Relaxed structures: CaCdGeP2

In CaCdGeP2, one Ca atom in 8 was replaced by Sc or Sr. All runs used one cell of 40 atoms, in which the atoms and the lattice relaxed.

CaCdGeP2 (P63mc), relaxed in PBEsol:
{"group": "P6_3mc", "cell": {"a": 3.954, "c": 16.717}, "sites": [["Ca", "2a", 0, 0, 0.01], ["Cd", "2b", "1/3", "2/3", 0.668], ["Ge", "2b", "1/3", "2/3", 0.8261], ["P", "2b", "1/3", "2/3", 0.1056], ["P", "2b", "1/3", "2/3", 0.3902]]}

Sc substituting for Ca in CaCdGeP2 (P63mc), 1 in 8, relaxed in PBEsol:
{"group": "P3m1", "cell": {"a": 7.886, "c": 16.589}, "sites": [["Ca", "1a", 0, 0, 0.5116], ["Ca", "3d", 0, 0.5, 0.5103], ["Ca", "3d", 0.0025, 0.5012, 0.0048], ["Cd", "1b", "1/3", "2/3", 0.6733], ["Cd", "1c", "2/3", "1/3", 0.1657], ["Cd", "3d", 0.1686, 0.3371, 0.1689], ["Cd", "3d", 0.333, 0.1665, 0.6679], ["Ge", "1b", "1/3", "2/3", 0.8359], ["Ge", "1c", "2/3", "1/3", 0.3251], ["Ge", "3d", 0.1667, 0.3334, 0.3266], ["Ge", "3d", 0.3288, 0.1644, 0.8264], ["P", "1b", "1/3", "2/3", 0.1024], ["P", "1b", "1/3", "2/3", 0.3889], ["P", "1c", "2/3", "1/3", 0.6054], ["P", "1c", "2/3", "1/3", 0.8884], ["P", "3d", 0.158, 0.3161, 0.8948], ["P", "3d", 0.168, 0.336, 0.6064], ["P", "3d", 0.3264, 0.1632, 0.0993], ["P", "3d", 0.3356, 0.1678, 0.388], ["Sc", "1a", 0, 0, 0.0231]]}

Sr substituting for Ca in CaCdGeP2 (P63mc), 1 in 8, relaxed in PBEsol:
{"group": "P3m1", "cell": {"a": 7.928, "c": 16.766}, "sites": [["Ca", "1a", 0, 0, 0.5097], ["Ca", "3d", 0.5005, 0.0009, 0.5104], ["Ca", "3d", 0.5006, 0.0012, 0.0106], ["Cd", "1b", "1/3", "2/3", 0.6651], ["Cd", "1c", "2/3", "1/3", 0.1712], ["Cd", "3d", 0.1672, 0.3344, 0.1684], ["Cd", "3d", 0.3326, 0.1663, 0.668], ["Ge", "1b", "1/3", "2/3", 0.8214], ["Ge", "1c", "2/3", "1/3", 0.3277], ["Ge", "3d", 0.1672, 0.3345, 0.3267], ["Ge", "3d", 0.337, 0.1685, 0.8262], ["P", "1b", "1/3", "2/3", 0.105], ["P", "1b", "1/3", "2/3", 0.3911], ["P", "1c", "2/3", "1/3", 0.6069], ["P", "1c", "2/3", "1/3", 0.8908], ["P", "3d", 0.1661, 0.3322, 0.6049], ["P", "3d", 0.1711, 0.3422, 0.8874], ["P", "3d", 0.3331, 0.1665, 0.3907], ["P", "3d", 0.3367, 0.1684, 0.109], ["Sr", "1a", 0, 0, 0.004]]}
